Computed properties of NaCuZrTe3 (Cmcm)

NaCuZrTe3 was modelled from NaCuZrS3 (Cmcm) by replacing S by Te.

The geometry is from r2SCAN (VASP, 520 eV cutoff) under symmetry constraints. Single-point runs followed with N12 (VASP). Values from PBEsol (VASP) and the machine-learned potential SevenNet-0 follow a separate relaxation.

Computing times, on virtual CPUs of a shared AMD EPYC server
Method | k-points | One run
r2SCAN (VASP) | 9×9×3 | not given
r2SCAN (GPAW) | 9×9×3 | 13 min on 8 CPUs
PBEsol (VASP) | 9×9×3 | not given
N12 (VASP) | 9×9×3 | not given
SevenNet-0 | n/a | under 1 s on 1 CPU
One run is the wall time to compute the 12-atom cell from scratch, at fixed geometry with those k-points, plus any analysis of its bands, orbitals and charges, which differs between methods.

N12 is a nonseparable gradient functional of the Minnesota family, fitted to molecules and solids. The density of states is a broadened average over interpolated bands, and can be 20% or more from the value at the Fermi level itself.

data_NaCuZrTe3
_symmetry_space_group_name_H-M 'Cmcm'
_symmetry_Int_Tables_number 63
_cell_length_a 4.08
_cell_length_b 14.678
_cell_length_c 10.891
_cell_angle_alpha 90
_cell_angle_beta 90
_cell_angle_gamma 90
loop_
_atom_site_label
_atom_site_fract_x
_atom_site_fract_y
_atom_site_fract_z
Na1 0 0.2391 0.75
Te1 0 0.0821 0.25
Te2 0 0.3654 0.0605
Cu1 0 0.4717 0.25
Zr1 0 0 0

At 0 K, SevenNet-0 finds almost no stiffness against one strain.

Property | r2SCAN | PBEsol | SevenNet-0 | N12
Formation energy (eV/atom) | −0.877 | −0.715 | −0.768 | n/a
Volume per atom (Å³) | 27.18 | 25.80 | 27.25 | n/a
Density of states within 0.4 eV of E_F (states/eV per atom) | 0.15 | 0.19 | n/a | 0.19

It has no band gap in r2SCAN, and the states at the Fermi level are mainly Zr d and Te p.

A sample of this composition has been made, with a cell that fits Pnma (Mansuetto et al., 1993).